Cubic TiNiAl2 from first principles

TiNiAl2 was modelled from NbNiAl2 (I4/mmm; itself made from NbAl3 by substitution) by replacing Nb by Ti.

The geometry is from PBE (Quantum ESPRESSO, 100 Ry cutoff) under symmetry constraints. Values from the machine-learned potential MACE-MPA-0, r2SCAN (our DFT code) and LDA (our DFT code) follow a separate relaxation.

Computing times, on virtual CPUs of a shared Intel Xeon (Granite Rapids) server
Method | k-points | One run
PBE (Quantum ESPRESSO) | 11×11×11 | not given
LDA (our DFT code) | 11×11×11 | 93 s on 1 CPU
r2SCAN (our DFT code) | 11×11×11 | 76 s on 1 CPU
MACE-MPA-0 | n/a | under 1 s on 1 CPU
One run is the wall time to compute the 4-atom cell from scratch, at fixed geometry with those k-points, plus any analysis of its bands, orbitals and charges, which differs between methods.

The density of states is a broadened average over interpolated bands, and can be 20% or more from the value at the Fermi level itself. The Fermi velocity is from interpolated bands, which at times puts it 10 to 20% too low. The spins were started parallel, and another order may lie lower.

Property | Method and value
Formation energy (eV/atom) | PBE gives −0.321, MACE-MPA-0 gives −0.336
Spin moment per atom (μB) | PBE gives 0.32, r2SCAN gives 0.49, LDA gives 0.00
Volume per atom (Å³) | PBE gives 14.20, MACE-MPA-0 gives 13.77
Bulk modulus (GPa) | MACE-MPA-0 gives 150
Density of states at E_F (states/eV per atom) | PBE gives 0.98, r2SCAN gives 0.64, LDA gives 1.05
Mean Fermi velocity (10⁵ m/s) | PBE gives 2.3, r2SCAN gives 3.2, LDA gives 2.1

It has no band gap in PBE, and the states at the Fermi level are mainly Ti d. In GPAW, PBE gives a spin moment per atom of 0.26 μB.

At 0 K, r2SCAN finds no imaginary vibration at the zone centre, though MACE-MPA-0 finds it unstable, with imaginary vibration in a supercell of 32 atoms (down to 39i cm⁻¹).

data_TiNiAl2
_symmetry_space_group_name_H-M 'Fm-3m'
_symmetry_Int_Tables_number 225
_cell_length_a 6.102
_cell_length_b 6.102
_cell_length_c 6.102
_cell_angle_alpha 90
_cell_angle_beta 90
_cell_angle_gamma 90
loop_
_atom_site_label
_atom_site_fract_x
_atom_site_fract_y
_atom_site_fract_z
Al1 0.25 0.25 0.25
Ni1 0 0 0.5
Ti1 0 0 0